Relaxed structures: LiZnP

In LiZnP, every Zn atom was replaced by Mg or Sn. Each began in the structure of LiZnP, and the atoms and the lattice relaxed within its symmetry.

LiZnP (P63mc), relaxed in PBEsol (GPAW):
{"group": "P6_3mc", "cell": {"a": 3.984, "c": 6.436}, "sites": [["Li", "2a", 0, 0, 0.0059], ["P", "2b", "1/3", "2/3", 0.831], ["Zn", "2b", "1/3", "2/3", 0.2169]]}

LiZnP (P63mc), relaxed in WC (Quantum ESPRESSO):
{"group": "P6_3mc", "cell": {"a": 3.979, "c": 6.437}, "sites": [["Li", "2a", 0, 0, 0.0049], ["P", "2b", "1/3", "2/3", 0.8318], ["Zn", "2b", "1/3", "2/3", 0.217]]}

LiMgP (P63mc), relaxed in PBEsol (GPAW):
{"group": "P6_3mc", "cell": {"a": 4.192, "c": 7.023}, "sites": [["Li", "2a", 0, 0, 0.4697], ["Mg", "2b", "1/3", "2/3", 0.2277], ["P", "2b", "1/3", "2/3", 0.8563]]}

LiMgP (P63mc), relaxed in WC (Quantum ESPRESSO):
{"group": "P6_3mc", "cell": {"a": 4.188, "c": 7.06}, "sites": [["Li", "2a", 0, 0, 0.4674], ["Mg", "2b", "1/3", "2/3", 0.2279], ["P", "2b", "1/3", "2/3", 0.8583]]}

LiSnP (P63mc), unstable to distortion according to a learned potential, relaxed in PBEsol (GPAW):
{"group": "P6_3mc", "cell": {"a": 4.786, "c": 5.96}, "sites": [["Li", "2a", 0, 0, 0.4963], ["P", "2b", "1/3", "2/3", 0.8039], ["Sn", "2b", "1/3", "2/3", 0.2535]]}

LiSnP (P63mc), held on the lattice of LiZnP, relaxed in r2SCAN (VASP):
{"group": "P6_3mc", "cell": {"a": 3.994, "c": 6.488}, "sites": [["Li", "2a", 0, 0, 0.4717], ["P", "2b", "1/3", "2/3", 0.8568], ["Sn", "2b", "1/3", "2/3", 0.2251]]}

LiSnP (P63mc), held on the lattice of LiZnP, relaxed in PBEsol (GPAW):
{"group": "P6_3mc", "cell": {"a": 3.985, "c": 6.434}, "sites": [["Li", "2a", 0, 0, 0.483], ["P", "2b", "1/3", "2/3", 0.8463], ["Sn", "2b", "1/3", "2/3", 0.2244]]}
